Relaxed structures: CaMoO4

In CaMoO4, every O atom was replaced by S or Se. Each began in the structure of CaMoO4, and the atoms and the lattice relaxed within its symmetry.

CaMoS4 (I41/a), relaxed in HSE06 (VASP):
{"group": "I4_1/a", "origin": 2, "cell": {"a": 6.167, "c": 15.371}, "sites": [["Ca", "4b", 0, 0.25, 0.625], ["Mo", "4a", 0, 0.25, 0.125], ["S", "16f", 0.1348, 0.0122, 0.7969]]}

CaMoS4 (I41/a), relaxed in r2SCAN (VASP):
{"group": "I4_1/a", "origin": 2, "cell": {"a": 6.213, "c": 15.066}, "sites": [["Ca", "4b", 0, 0.25, 0.625], ["Mo", "4a", 0, 0.25, 0.125], ["S", "16f", 0.1362, 0.0125, 0.7954]]}

CaMoSe4 (I41/a), relaxed in HSE06 (VASP):
{"group": "I4_1/a", "origin": 2, "cell": {"a": 6.419, "c": 16.321}, "sites": [["Ca", "4b", 0, 0.25, 0.625], ["Mo", "4a", 0, 0.25, 0.125], ["Se", "16f", 0.1355, 0.017, 0.7968]]}
